Monoclinic CdHg2Te3 from first principles

The starting structure is that of HgTe (F-43m), with 1/3 of the Hg replaced by Cd in one ordered arrangement.

GPAW relaxed the cell in PBEsol, with GPAW's PBE PAW data sets, plane waves to 550 eV, Gaussian smearing of 0.02 eV. That geometry also served for the hybrid HSE06 (VASP). A copy was also relaxed with the machine-learned potential PET-OMAD-S.

Computing times, on virtual CPUs of a shared server
Method | k-points | One run
PBEsol (GPAW) | 4×4×4 | 4.2 min on 8 CPUs
r2SCAN (VASP) | 4×4×4 | not given
HSE06 (VASP) | 2×2×2 | not given
PET-OMAD-S | n/a | under 1 s on 1 CPU
One run is the wall time to compute the 12-atom cell from scratch, at fixed geometry with those k-points, plus any analysis of its bands, orbitals and charges, which differs between methods.

Spin-orbit coupling is left out of the properties listed below, though the crystal holds Hg and Te.

The crystal is monoclinic (Cm). Its primitive cell in extended XYZ format, in Å:
12
Lattice="3.9802 -6.8936 0.0002 3.9802 6.8936 0.0002 -2.6531 0 7.5018" pbc="T T T"
Cd 1.326 2.297 7.497
Cd 1.326 -2.297 7.497
Te -0.002 0 2.818
Te 3.982 2.296 2.801
Te 2.658 4.587 6.572
Te 3.982 -2.296 2.801
Te 2.644 0 6.571
Te 2.658 -4.587 6.572
Hg 0 0 0.002
Hg 2.653 4.591 3.753
Hg 2.656 0 3.752
Hg 2.653 -4.591 3.753

Cd has 4 Te at 2.81 Å; Hg has 4 Te at 2.82 Å.

At 0 K, PET-OMAD-S finds a vibration that is very soft or unstable.

Property | PBEsol | HSE06 | PET-OMAD-S
Band gap (eV) | 0.00 | 0.40 | n/a
Formation energy (eV/atom) | −0.239 | n/a | −0.213
Volume per atom (Å³) | 34.31 | n/a | 34.52

It has no band gap in PBEsol.